Magnetic moments of Er4CoSi12 (Im-3m)

The starting structure is that of Dy4PdGa12 (Im-3m), with Dy replaced by Er, Pd replaced by Co, and Ga replaced by Si.

VASP relaxed the atoms and the lattice in PBE, with PBE PAW potentials (Si, Co, Er_3), a 520 eV cutoff, Gaussian smearing of 0.1 eV and 5×5×5 k-points along the computed cell's own vectors. The spins are collinear and spin–orbit coupling is left out, so no moment has an orbital part. An atom's moment is the part within a sphere round it, so the atoms' moments needn't add up to the cell's.

Computing times, on virtual CPUs of a shared server
Method | k-points | Work | Runs | Total CPU time
PBE (VASP) | 5×5×5 | 1 cell of 17 atoms, relaxed | 2 | 14 min
A total includes any relaxation, mostly from another method's geometry, and further runs for band edges, spin states, other properties or references, whose cells and meshes can differ.

The 4f electrons of Er are frozen in the core, as in Er³⁺, so no computed moment includes theirs. By Hund's rules the free ion has 9 μB, from spin and orbit together, and a crystal's field can lower that. The PBE formation energy is against the pure elements, each relaxed by the same method, and has no fitted corrections. In a test on known compounds, such values lay typically 0.05 eV per atom from measured enthalpies, and over 0.18 in one case of ten. It doesn't show whether the crystal is stable against other compounds.

Net spin moment of the 17-atom cell, without the 4f electrons of Er: PBE gives 0.00 μB
Formation energy: PBE gives −0.283 eV/atom
Volume: PBE gives 16.42 Å³ per atom

In PBE the state given has no atom with a moment of 0.1 μB or more, and no gap or one of under 0.1 eV. Its spins started with sizes of 2.5 μB on Co. The crystal was relaxed from a start with parallel spins. No antiparallel start was tried, and one might keep its moments. The relaxation kept the symmetry of the atoms and their starting spins. Any distortions of under 0.02 Å were then averaged out.

The crystal is cubic (Im-3m). Its 17-atom cell in JSON:
{"lattice_angstrom": [[-4.1172, 4.1172, 4.1172], [4.1172, -4.1172, 4.1172], [4.1172, 4.1172, -4.1172]], "species": ["Si", "Si", "Si", "Si", "Si", "Si", "Si", "Si", "Si", "Si", "Si", "Si", "Co", "Er", "Er", "Er", "Er"], "fractional": [[0.75, 0.25, 0.5], [0.75, 0.5, 0.25], [0.5, 0.25, 0.75], [0.25, 0.5, 0.75], [0.25, 0.75, 0.5], [0.5, 0.75, 0.25], [0.6983, 0.6983, 0.0], [0.3017, 0.0, 0.3017], [0.0, 0.3017, 0.3017], [0.3017, 0.3017, 0.0], [0.6983, 0.0, 0.6983], [0.0, 0.6983, 0.6983], [0.0, 0.0, 0.0], [0.0, 0.0, 0.5], [0.0, 0.5, 0.0], [0.5, 0.0, 0.0], [0.5, 0.5, 0.5]]}

Spin moments in μB, without the 4f electrons of Er, in the same order of atoms:
PBE: 0.00 0.00 0.00 0.00 0.00 0.00 0.00 0.00 0.00 0.00 0.00 0.00 0.00 0.00 0.00 0.00 0.00